Relaxed structures: TaC

In TaC, one Ta atom in 27 was replaced by Zn, Ga or As. All runs used one cell of 54 atoms, in which the atoms and the lattice relaxed.

Zn substituting for Ta in TaC (Fm-3m), 1 in 27, relaxed in r2SCAN:
{"group": "Fm-3m", "cell": {"a": 13.385}, "sites": [["C", "4b", 0, 0, 0.5], ["C", "24e", 0, 0, 0.1684], ["C", "32f", 0.1668, 0.1668, 0.1668], ["C", "48i", 0, 0.167, 0.333], ["Ta", "24e", 0, 0, 0.3369], ["Ta", "32f", 0.1663, 0.1663, 0.3337], ["Ta", "48h", 0, 0.1655, 0.1655], ["Zn", "4a", 0, 0, 0]]}

Zn substituting for Ta in TaC (Fm-3m), 1 in 27, relaxed in PBEsol:
{"group": "Fm-3m", "cell": {"a": 13.316}, "sites": [["C", "4b", 0, 0, 0.5], ["C", "24e", 0, 0, 0.168], ["C", "32f", 0.1666, 0.1666, 0.1666], ["C", "48i", 0, 0.1668, 0.3332], ["Ta", "24e", 0, 0, 0.3362], ["Ta", "32f", 0.1666, 0.1666, 0.3334], ["Ta", "48h", 0, 0.1659, 0.1659], ["Zn", "4a", 0, 0, 0]]}

Zn substituting for Ta in TaC (Fm-3m), 1 in 27, relaxed in r2SCAN+SOC:
{"group": "Fm-3m", "cell": {"a": 13.376}, "sites": [["C", "4b", 0, 0, 0.5], ["C", "24e", 0, 0, 0.1683], ["C", "32f", 0.1671, 0.1671, 0.1671], ["C", "48i", 0, 0.1672, 0.3328], ["Ta", "24e", 0, 0, 0.3371], ["Ta", "32f", 0.1656, 0.1656, 0.3344], ["Ta", "48h", 0, 0.1652, 0.1652], ["Zn", "4a", 0, 0, 0]]}

Zn substituting for Ta in TaC (Fm-3m), 1 in 27, relaxed in HSE06:
{"group": "Fm-3m", "cell": {"a": 13.343}, "sites": [["C", "4b", 0, 0, 0.5], ["C", "24e", 0, 0, 0.1686], ["C", "32f", 0.1674, 0.1674, 0.1674], ["C", "48i", 0, 0.1673, 0.3327], ["Ta", "24e", 0, 0, 0.3372], ["Ta", "32f", 0.1654, 0.1654, 0.3346], ["Ta", "48h", 0, 0.165, 0.165], ["Zn", "4a", 0, 0, 0]]}

Ga substituting for Ta in TaC (Fm-3m), 1 in 27, relaxed in r2SCAN:
{"group": "Fm-3m", "cell": {"a": 13.381}, "sites": [["C", "4b", 0, 0, 0.5], ["C", "24e", 0, 0, 0.1653], ["C", "32f", 0.166, 0.166, 0.166], ["C", "48i", 0, 0.1662, 0.3338], ["Ga", "4a", 0, 0, 0], ["Ta", "24e", 0, 0, 0.3351], ["Ta", "32f", 0.1672, 0.1672, 0.3328], ["Ta", "48h", 0, 0.1675, 0.1675]]}

Ga substituting for Ta in TaC (Fm-3m), 1 in 27, relaxed in PBEsol:
{"group": "Fm-3m", "cell": {"a": 13.314}, "sites": [["C", "4b", 0, 0, 0.5], ["C", "24e", 0, 0, 0.1651], ["C", "32f", 0.1663, 0.1663, 0.1663], ["C", "48i", 0, 0.1662, 0.3338], ["Ga", "4a", 0, 0, 0], ["Ta", "24e", 0, 0, 0.3347], ["Ta", "32f", 0.1668, 0.1668, 0.3332], ["Ta", "48h", 0, 0.1674, 0.1674]]}

Ga substituting for Ta in TaC (Fm-3m), 1 in 27, relaxed in r2SCAN+SOC:
{"group": "Fm-3m", "cell": {"a": 13.373}, "sites": [["C", "4b", 0, 0, 0.5], ["C", "24e", 0, 0, 0.1653], ["C", "32f", 0.1657, 0.1657, 0.1657], ["C", "48i", 0, 0.166, 0.334], ["Ga", "4a", 0, 0, 0], ["Ta", "24e", 0, 0, 0.3349], ["Ta", "32f", 0.1678, 0.1678, 0.3322], ["Ta", "48h", 0, 0.1678, 0.1678]]}

Ga substituting for Ta in TaC (Fm-3m), 1 in 27, relaxed in HSE06:
{"group": "Fm-3m", "cell": {"a": 13.34}, "sites": [["C", "4b", 0, 0, 0.5], ["C", "24e", 0, 0, 0.1655], ["C", "32f", 0.1655, 0.1655, 0.1655], ["C", "48i", 0, 0.166, 0.334], ["Ga", "4a", 0, 0, 0], ["Ta", "24e", 0, 0, 0.3351], ["Ta", "32f", 0.168, 0.168, 0.332], ["Ta", "48h", 0, 0.1677, 0.1677]]}

As substituting for Ta in TaC (Fm-3m), 1 in 27, relaxed in r2SCAN:
{"group": "Fm-3m", "cell": {"a": 13.393}, "sites": [["As", "4a", 0, 0, 0], ["C", "4b", 0, 0, 0.5], ["C", "24e", 0, 0, 0.1639], ["C", "32f", 0.1656, 0.1656, 0.1656], ["C", "48i", 0, 0.1654, 0.3346], ["Ta", "24e", 0, 0, 0.3346], ["Ta", "32f", 0.1683, 0.1683, 0.3317], ["Ta", "48h", 0, 0.1688, 0.1688]]}

As substituting for Ta in TaC (Fm-3m), 1 in 27, relaxed in PBEsol:
{"group": "Fm-3m", "cell": {"a": 13.324}, "sites": [["As", "4a", 0, 0, 0], ["C", "4b", 0, 0, 0.5], ["C", "24e", 0, 0, 0.1633], ["C", "32f", 0.1663, 0.1663, 0.1663], ["C", "48i", 0, 0.1657, 0.3343], ["Ta", "24e", 0, 0, 0.3341], ["Ta", "32f", 0.1672, 0.1672, 0.3328], ["Ta", "48h", 0, 0.1685, 0.1685]]}

As substituting for Ta in TaC (Fm-3m), 1 in 27, relaxed in r2SCAN+SOC:
{"group": "Fm-3m", "cell": {"a": 13.387}, "sites": [["As", "4a", 0, 0, 0], ["C", "4b", 0, 0, 0.5], ["C", "24e", 0, 0, 0.1638], ["C", "32f", 0.1655, 0.1655, 0.1655], ["C", "48i", 0, 0.1653, 0.3347], ["Ta", "24e", 0, 0, 0.3344], ["Ta", "32f", 0.1684, 0.1684, 0.3316], ["Ta", "48h", 0, 0.1689, 0.1689]]}

As substituting for Ta in TaC (Fm-3m), 1 in 27, relaxed in HSE06:
{"group": "Fm-3m", "cell": {"a": 13.352}, "sites": [["As", "4a", 0, 0, 0], ["C", "4b", 0, 0, 0.5], ["C", "24e", 0, 0, 0.1636], ["C", "32f", 0.1656, 0.1656, 0.1656], ["C", "48i", 0, 0.1654, 0.3346], ["Ta", "24e", 0, 0, 0.3346], ["Ta", "32f", 0.1683, 0.1683, 0.3317], ["Ta", "48h", 0, 0.1687, 0.1687]]}
